Relaxed structures: YOI

Sheets with different numbers of (001) layers were taken from layered YOI, stacked as in the bulk. Each sheet stands free in vacuum, and its atoms and in-plane lattice relaxed.

A sheet of YOI (P4/nmm), 1 layer, relaxed in PBE+D3(BJ) (VASP):
6
Lattice="3.9128 0 0 0 3.9128 0 0 0 18.9671" pbc="T T F"
I 1.956 0 6.478
Y 0 1.956 8.389
O 0 0 9.484
O 1.956 1.956 9.484
Y 1.956 0 10.579
I 0 1.956 12.489

A sheet of YOI (P4/nmm), 2 layers, relaxed in PBE+D3(BJ) (VASP):
12
Lattice="3.913 0 0 0 3.913 0 0 0 28.0588" pbc="T T F"
I 1.956 0 6.462
Y 0 1.956 8.371
O 0 0 9.466
O 1.956 1.956 9.466
Y 1.956 0 10.56
I 0 1.956 12.454
I 1.956 0 15.605
Y 0 1.956 17.499
O 0 0 18.593
O 1.956 1.956 18.593
Y 1.956 0 19.688
I 0 1.956 21.597
